Relaxed structures: BiSbS2I2

Sheets with different numbers of (010) layers were taken from layered BiSbS2I2, stacked as in the bulk. Indices refer to the conventional cell of the ordered crystal (Pmc21). Each sheet stands free in vacuum, and its atoms and in-plane lattice relaxed.

A sheet of BiSbS2I2 (Pmc21), 1 layer, relaxed in PBE+D3(BJ) (Quantum ESPRESSO):
12
Lattice="4.1123 0 0 0 8.7276 0 0 0 24.656" pbc="T T F"
I 0 4.68 6.741
Sb 2.056 5.44 8.885
S 2.056 3.004 9.455
S 0 5.631 10.641
I 2.056 8.675 11.14
Bi 0 3.116 11.305
Bi 0 7.48 13.351
I 2.056 4.312 13.516
S 0 1.267 14.015
S 2.056 7.368 15.201
Sb 2.056 1.076 15.77
I 0 0.317 17.915

A sheet of BiSbS2I2 (Pmc21), 2 layers, relaxed in PBE+D3(BJ) (Quantum ESPRESSO):
24
Lattice="4.1093 0 0 0 8.4906 0 0 0 34.8057" pbc="T T F"
I 0 4.708 6.61
Sb 2.055 5.415 8.773
S 2.055 2.973 9.298
S 0 5.596 10.538
Bi 0 3.073 11.154
I 2.055 0.079 11.324
I 2.055 4.2 13.341
Bi 0 7.262 13.486
S 0 1.263 14.305
S 2.055 7.06 15.299
Sb 2.055 0.979 16.021
I 0 4.089 16.725
I 0 8.334 18.081
Sb 2.055 5.224 18.785
S 2.055 2.815 19.507
S 0 5.509 20.5
Bi 0 3.017 21.32
I 2.055 8.445 21.464
I 2.055 4.324 23.482
Bi 0 7.318 23.652
S 0 1.351 24.268
S 2.055 7.218 25.507
Sb 2.055 1.17 26.032
I 0 0.463 28.196
